TiMoCN (Pmm2)

This crystal was derived from WMoCN (Pmm2; itself made from WN by substitution) by replacing W by Ti.

Method
PBE: plane-wave DFT, gave the structure
SevenNet-0: machine-learned potential, relaxed for itself
r2SCAN: meta-GGA DFT, relaxed for itself

Computing times, on virtual CPUs of a shared Intel Xeon (Granite Rapids) server
Method | k-points | One run
PBE | 12×12×7 | 37 s on 1 CPU
r2SCAN | 12×12×7 | 81 s on 1 CPU
SevenNet-0 | n/a | under 1 s on 1 CPU
One run is the wall time to compute the 4-atom cell from scratch, at fixed geometry with those k-points, plus any analysis of its bands, orbitals and charges, which differs between methods.

The density of states is a broadened average over interpolated bands, and can be 20% or more from the value at the Fermi level itself. The formation energy's elemental references include diamond-cubic C. The Fermi velocity is from interpolated bands, which at times puts it 10 to 20% too low.

Structure
data_TiMoCN
_symmetry_space_group_name_H-M 'Pmm2'
_symmetry_Int_Tables_number 25
_cell_length_a 2.767
_cell_length_b 2.911
_cell_length_c 5.058
_cell_angle_alpha 90
_cell_angle_beta 90
_cell_angle_gamma 90
loop_
_atom_site_label
_atom_site_fract_x
_atom_site_fract_y
_atom_site_fract_z
C1 0 0 0.1656
N1 0 0.5 0.6669
Mo1 0.5 0.5 0.9958
Ti1 0.5 0 0.505

Stability
At 0 K, PBE finds no imaginary vibration at the zone centre.

Properties
Formation energy (eV/atom): PBE gives −0.662, SevenNet-0 gives −0.732, r2SCAN gives −0.773
Volume per atom (Å³): PBE gives 10.19, SevenNet-0 gives 10.26, r2SCAN gives 10.10
Bulk modulus (GPa): SevenNet-0 gives 297
Density of states at E_F (states/eV per atom): PBE gives 0.76, r2SCAN gives 0.72
Highest phonon at Γ (cm⁻¹): PBE gives 593, SevenNet-0 gives 533
Mean Fermi velocity (10⁵ m/s): PBE gives 2.5, r2SCAN gives 2.6

It has no band gap in PBE, and the states at the Fermi level are mainly Ti d and Mo d.